Relaxed structures: ZrPtSi

In ZrPtSi, one Pt atom in 8 was replaced by Cu, Zn or Pd. All runs used one cell of 24 atoms, in which the atoms and the lattice relaxed.

Cu substituting for Pt in ZrPtSi (Pnma), 1 in 8, relaxed in PBE (VASP):
24
Lattice="-6.6307 3.9247 -0.0024 6.6307 3.9247 0.0024 -0.0028 -3.9247 -7.5885" pbc="T T T"
Pt -2.35 -0.981 -7.095
Cu 4.305 -0.981 -7.133
Si 1.761 -0.981 -6.659
Si 1.723 2.944 -6.664
Zr -0.171 -2.933 -6.225
Zr -0.171 0.97 -6.225
Zr -3.482 0.999 -5.16
Zr 3.148 0.964 -5.157
Si -1.566 2.944 -4.763
Si -1.58 -0.981 -4.714
Pt 0.954 -0.981 -4.272
Pt 0.983 2.944 -4.27
Pt -0.97 0.987 -3.306
Pt -0.97 4.9 -3.306
Si 1.572 0.973 -2.866
Si 1.572 4.914 -2.866
Zr 3.481 2.944 -2.451
Zr -3.139 2.944 -2.448
Zr 0.176 2.944 -1.354
Zr 0.132 6.868 -1.348
Si -1.762 0.964 -0.915
Si -1.762 4.923 -0.915
Pt -4.276 4.911 -0.476
Pt 2.355 4.901 -0.473

Zn substituting for Pt in ZrPtSi (Pnma), 1 in 8, relaxed in PBE (VASP):
24
Lattice="-6.6309 3.9393 -0.0097 6.6309 3.9393 0.0097 -0.0111 -3.9393 -7.607" pbc="T T T"
Pt -2.357 -0.985 -7.113
Zn 4.346 -0.985 -7.11
Si 1.747 -0.985 -6.673
Si 1.727 2.954 -6.687
Zr -0.173 -2.944 -6.24
Zr -0.173 0.974 -6.24
Zr -3.488 1.017 -5.173
Zr 3.143 0.953 -5.163
Si -1.587 -0.985 -4.73
Si -1.535 2.954 -4.716
Pt 0.944 -0.985 -4.277
Pt 1 2.954 -4.278
Pt -0.977 0.98 -3.318
Pt -0.977 4.929 -3.318
Si 1.564 0.974 -2.878
Si 1.564 4.935 -2.878
Zr 3.48 2.954 -2.463
Zr -3.159 2.954 -2.448
Zr 0.188 2.954 -1.361
Zr 0.107 6.894 -1.353
Si -1.769 0.998 -0.94
Si -1.769 4.911 -0.94
Pt -4.305 4.923 -0.5
Pt 2.325 4.925 -0.49

Pd substituting for Pt in ZrPtSi (Pnma), 1 in 8, relaxed in PBE (VASP):
24
Lattice="-6.6524 3.9209 0.0035 6.6524 3.9209 -0.0035 0.004 -3.9209 -7.6138" pbc="T T T"
Pt -2.35 -0.98 -7.118
Pd 4.29 -0.98 -7.137
Si 1.754 -0.98 -6.687
Si 1.75 2.941 -6.69
Zr -0.16 -2.938 -6.255
Zr -0.16 0.978 -6.255
Zr -3.49 0.981 -5.158
Zr 3.162 0.979 -5.161
Si -1.571 -0.98 -4.732
Si -1.569 2.941 -4.741
Pt 0.971 -0.98 -4.293
Pt 0.983 2.941 -4.293
Pt -0.966 0.983 -3.322
Pt -0.966 4.898 -3.322
Si 1.576 0.978 -2.876
Si 1.576 4.903 -2.876
Zr 3.496 2.941 -2.458
Zr -3.156 2.941 -2.447
Zr 0.168 2.941 -1.358
Zr 0.156 6.862 -1.36
Si -1.755 0.978 -0.931
Si -1.755 4.904 -0.931
Pt -4.295 4.902 -0.482
Pt 2.358 4.9 -0.485
